Relaxed structures: WRuNi2

In WRuNi2, a fraction x of the W atoms was replaced by Mo. Every composition used one cell of 12 atoms with 3 of these sites, and the atoms and the lattice relaxed.

WRuNi2 (Cmmm), relaxed in r2SCAN (our DFT code):
{"group": "Cmmm", "cell": {"a": 5.137, "b": 5.141, "c": 3.782}, "sites": [["Ni", "4f", 0.25, 0.25, 0.5], ["Ru", "2b", 0, 0.5, 0], ["W", "2a", 0, 0, 0]]}

WRuNi2 (Cmmm), relaxed in PBEsol (our DFT code):
{"group": "Cmmm", "cell": {"a": 5.124, "b": 5.128, "c": 3.764}, "sites": [["Ni", "4f", 0.25, 0.25, 0.5], ["Ru", "2b", 0, 0.5, 0], ["W", "2a", 0, 0, 0]]}

WRuNi2 (started in Cmmm), relaxed in GAM (VASP):
{"group": "C2/m", "cell": {"a": 5.175, "b": 5.177, "c": 3.792, "beta": 90.01}, "sites": [["Ni", "4f", 0.25, 0.25, 0.5], ["Ru", "2b", 0, 0.5, 0], ["W", "2a", 0, 0, 0]]}

WRuNi2 (Cmmm), relaxed in HSE06 (our DFT code):
{"group": "Cmmm", "cell": {"a": 5.104, "b": 5.109, "c": 3.788}, "sites": [["Ni", "4f", 0.25, 0.25, 0.5], ["Ru", "2b", 0, 0.5, 0], ["W", "2a", 0, 0, 0]]}

MoW2Ru3Ni6 (C2/m), relaxed in PBEsol (our DFT code):
{"group": "C2/m", "cell": {"a": 9.101, "b": 5.125, "c": 6.353, "beta": 92.07}, "sites": [["Mo", "2a", 0, 0, 0], ["Ni", "4e", 0.25, 0.25, 0], ["Ni", "8j", 0.0836, 0.2505, 0.6658], ["Ru", "2b", 0, 0.5, 0], ["Ru", "4i", 0.166, 0, 0.3326], ["W", "4i", 0.167, 0.5, 0.3328]]}

MoW2Ru3Ni6 (C2/m), relaxed in GAM (VASP):
{"group": "C2/m", "cell": {"a": 9.182, "b": 5.178, "c": 6.415, "beta": 91.93}, "sites": [["Mo", "2a", 0, 0, 0], ["Ni", "4e", 0.25, 0.25, 0], ["Ni", "8j", 0.0836, 0.2507, 0.6655], ["Ru", "2b", 0, 0.5, 0], ["Ru", "4i", 0.166, 0, 0.3327], ["W", "4i", 0.1669, 0.5, 0.3332]]}

MoW2Ru3Ni6 (C2/m), relaxed in HSE06 (our DFT code):
{"group": "C2/m", "cell": {"a": 9.13, "b": 5.105, "c": 6.351, "beta": 92.63}, "sites": [["Mo", "2a", 0, 0, 0], ["Ni", "4e", 0.25, 0.25, 0], ["Ni", "8j", 0.0839, 0.2505, 0.6653], ["Ru", "2b", 0, 0.5, 0], ["Ru", "4i", 0.1657, 0, 0.3321], ["W", "4i", 0.1671, 0.5, 0.3329]]}

Mo2WRu3Ni6 (C2/m), relaxed in PBEsol (our DFT code):
{"group": "C2/m", "cell": {"a": 9.095, "b": 5.121, "c": 6.348, "beta": 92.07}, "sites": [["Mo", "4i", 0.1665, 0.5, 0.8338], ["Ni", "4f", 0.25, 0.25, 0.5], ["Ni", "8j", 0.0831, 0.2495, 0.1674], ["Ru", "2d", 0, 0.5, 0.5], ["Ru", "4i", 0.1673, 0, 0.8341], ["W", "2c", 0, 0, 0.5]]}

Mo2WRu3Ni6 (C2/m), relaxed in HSE06 (our DFT code):
{"group": "C2/m", "cell": {"a": 9.125, "b": 5.099, "c": 6.345, "beta": 92.67}, "sites": [["Mo", "4i", 0.1663, 0.5, 0.8336], ["Ni", "4f", 0.25, 0.25, 0.5], ["Ni", "8j", 0.0829, 0.2494, 0.1678], ["Ru", "2d", 0, 0.5, 0.5], ["Ru", "4i", 0.1676, 0, 0.8345], ["W", "2c", 0, 0, 0.5]]}

MoRuNi2 (C2/m), relaxed in r2SCAN (our DFT code):
{"group": "C2/m", "cell": {"a": 5.128, "b": 5.133, "c": 3.778, "beta": 90.01}, "sites": [["Mo", "2a", 0, 0, 0], ["Ni", "4f", 0.25, 0.25, 0.5], ["Ru", "2b", 0, 0.5, 0]]}

MoRuNi2 (C2/m), relaxed in PBEsol (our DFT code):
{"group": "C2/m", "cell": {"a": 5.112, "b": 5.117, "c": 3.757, "beta": 90.01}, "sites": [["Mo", "2a", 0, 0, 0], ["Ni", "4f", 0.25, 0.25, 0.5], ["Ru", "2b", 0, 0.5, 0]]}

MoRuNi2 (C2/m), relaxed in GAM (VASP):
{"group": "C2/m", "cell": {"a": 5.172, "b": 5.176, "c": 3.795, "beta": 90.01}, "sites": [["Mo", "2a", 0, 0, 0], ["Ni", "4f", 0.25, 0.25, 0.5], ["Ru", "2b", 0, 0.5, 0]]}

MoRuNi2 (C2/m), relaxed in HSE06 (our DFT code):
{"group": "C2/m", "cell": {"a": 5.089, "b": 5.096, "c": 3.782, "beta": 90.02}, "sites": [["Mo", "2a", 0, 0, 0], ["Ni", "4f", 0.25, 0.25, 0.5], ["Ru", "2b", 0, 0.5, 0]]}
